WTa2Al (P42/mmc)

This crystal was built from WMo2Al (P42/mmc) by replacing Mo by Ta.

r2SCAN: meta-GGA DFT (our DFT code), gave the structure
HSE06: hybrid DFT (our DFT code), at the r2SCAN geometry
PBEsol: plane-wave DFT (our DFT code), relaxed for itself
PET-OMAD-S: machine-learned potential, relaxed for itself

Computing times, on virtual CPUs of a shared AMD EPYC server
Method | k-points | One run
r2SCAN (our DFT code) | 7×7×7 | 36 s on 1 CPU
r2SCAN (VASP) | 7×7×7 | not given
PBEsol (our DFT code) | 7×7×7 | 13 s on 1 CPU
r2SCAN+SOC (our DFT code) | 7×7×7 | 73 s on 1 CPU
r2SCAN-L (VASP) | 7×7×7 | not given
HSE06 (our DFT code) | 6×6×6 | 43 s on 4 CPUs
PET-OMAD-S | n/a | under 1 s on 1 CPU
One run is the wall time to compute the 8-atom cell from scratch, at fixed geometry with those k-points, plus any analysis of its bands, orbitals and charges, which differs between methods.

HSE06 tends to make a metal's bands too wide and its moments too large, so a GGA is often nearer to measurement. The density of states is a broadened average over interpolated bands, and can be 20% or more from the value at the Fermi level itself.

The crystal is tetragonal (P42/mmc). Its primitive cell in JSON:
{"lattice_angstrom": [[5.0925, 0.0, 0.0], [0.0, 5.0925, 0.0], [0.0, 0.0, 5.1226]], "species": ["Al", "Al", "Ta", "Ta", "Ta", "Ta", "W", "W"], "fractional": [[0.0, 0.5, 0.0], [0.5, 0.0, 0.5], [0.2481, 0.5, 0.5], [0.7519, 0.5, 0.5], [0.5, 0.2481, 0.0], [0.5, 0.7519, 0.0], [0.0, 0.0, 0.25], [0.0, 0.0, 0.75]]}

Property | r2SCAN | HSE06 | PBEsol | PET-OMAD-S
Formation energy (eV/atom) | −0.130 | n/a | −0.101 | −0.108
Volume per atom (Å³) | 16.61 | n/a | 16.36 | 16.37
Density of states at E_F (states/eV per atom) | 1.13 | 0.86 | 1.16 | n/a
Highest phonon at Γ (cm⁻¹) | n/a | n/a | 325 | 317

It has no band gap in r2SCAN, and the states at the Fermi level are mainly Ta d and W d. It has none in HSE06 either. The force field EAM disagrees on the volume per atom, giving 17.90 Å³.

At 0 K, PBEsol finds it unstable against strain.